Relaxed structures: TiS

The outermost plane of S on both faces of a (10-10) film of TiS was replaced by O, Se or Te. The film has 12 atoms in its cell. They relaxed, at the in-plane lattice that an earlier step gave it.

A (10-10) film of TiS, about 8 Å thick, relaxed in PBE:
12
Lattice="3.259 0 0 0 6.4646 0 0 0 20.5263" pbc="T T F"
S 0 1.616 6.496
Ti 1.629 0.133 7.626
Ti 1.629 3.1 7.626
S 0 4.848 8.219
S 1.629 1.616 9.43
Ti 0 0 10.263
Ti 0 3.232 10.263
S 1.629 4.848 11.096
S 0 1.616 12.307
Ti 1.629 3.365 12.901
Ti 1.629 6.332 12.901
S 0 4.848 14.031

A (10-10) film of TiS, about 8 Å thick, relaxed in r2SCAN:
12
Lattice="3.259 0 0 0 6.4646 0 0 0 20.5263" pbc="T T F"
S 0 1.616 6.548
Ti 1.629 0.14 7.689
Ti 1.629 3.092 7.689
S 0 4.848 8.181
S 1.629 1.616 9.474
Ti 0 0 10.263
Ti 0 3.232 10.263
S 1.629 4.848 11.052
S 0 1.616 12.345
Ti 1.629 3.372 12.838
Ti 1.629 6.325 12.838
S 0 4.848 13.978

A (10-10) film of TiS, about 8 Å thick, with O for the outermost S, relaxed in PBE:
12
Lattice="3.259 0 0 0 6.4646 0 0 0 20.5353" pbc="T T F"
O 0 1.616 7.039
Ti 1.629 0.315 7.59
Ti 1.629 2.918 7.59
S 0 4.848 8.034
S 1.629 1.616 9.528
Ti 0 0 10.268
Ti 0 3.232 10.268
S 1.629 4.848 11.007
S 0 1.616 12.501
Ti 1.629 3.547 12.945
Ti 1.629 6.15 12.945
O 0 4.848 13.496

A (10-10) film of TiS, about 8 Å thick, with O for the outermost S, relaxed in r2SCAN:
12
Lattice="3.259 0 0 0 6.4646 0 0 0 20.5353" pbc="T T F"
O 0 1.616 7.056
Ti 1.629 0.327 7.605
Ti 1.629 2.906 7.605
S 0 4.848 8
S 1.629 1.616 9.543
Ti 0 0 10.268
Ti 0 3.232 10.268
S 1.629 4.848 10.993
S 0 1.616 12.535
Ti 1.629 3.559 12.93
Ti 1.629 6.138 12.93
O 0 4.848 13.479

A (10-10) film of TiS, about 8 Å thick, with Se for the outermost S, spin-polarized, relaxed in PBE:
12
Lattice="3.259 0 0 0 6.4646 0 0 0 20.5353" pbc="T T F"
Se 0 1.616 6.267
Ti 1.629 0.084 7.616
Ti 1.629 3.148 7.616
S 0 4.848 8.267
S 1.629 1.616 9.397
Ti 0 0 10.268
Ti 0 3.232 10.268
S 1.629 4.848 11.139
S 0 1.616 12.268
Ti 1.629 3.316 12.919
Ti 1.629 6.381 12.919
Se 0 4.848 14.269

A (10-10) film of TiS, about 8 Å thick, with Se for the outermost S, spin-polarized, relaxed in r2SCAN:
12
Lattice="3.259 0 0 0 6.4646 0 0 0 20.5353" pbc="T T F"
Se 0 1.616 6.277
Ti 1.629 0.08 7.61
Ti 1.629 3.152 7.61
S 0 4.848 8.265
S 1.629 1.616 9.395
Ti 0 0 10.268
Ti 0 3.232 10.268
S 1.629 4.848 11.14
S 0 1.616 12.27
Ti 1.629 3.312 12.926
Ti 1.629 6.384 12.926
Se 0 4.848 14.259

A (10-10) film of TiS, about 8 Å thick, with Te for the outermost S, spin-polarized, relaxed in PBE:
12
Lattice="3.259 0 0 0 6.4646 0 0 0 20.5353" pbc="T T F"
Te 0 1.616 5.938
Ti 1.629 0.024 7.627
Ti 1.629 3.208 7.627
S 0 4.848 8.305
S 1.629 1.616 9.354
Ti 0 0 10.268
Ti 0 3.232 10.268
S 1.629 4.848 11.181
S 0 1.616 12.23
Ti 1.629 3.257 12.908
Ti 1.629 6.44 12.908
Te 0 4.848 14.597

A (10-10) film of TiS, about 8 Å thick, with Te for the outermost S, spin-polarized, relaxed in r2SCAN:
12
Lattice="3.259 0 0 0 6.4646 0 0 0 20.5353" pbc="T T F"
Te 0 1.616 5.952
Ti 1.629 0.023 7.617
Ti 1.629 3.209 7.617
S 0 4.848 8.306
S 1.629 1.616 9.353
Ti 0 0 10.268
Ti 0 3.232 10.268
S 1.629 4.848 11.182
S 0 1.616 12.23
Ti 1.629 3.256 12.918
Ti 1.629 6.441 12.918
Te 0 4.848 14.584
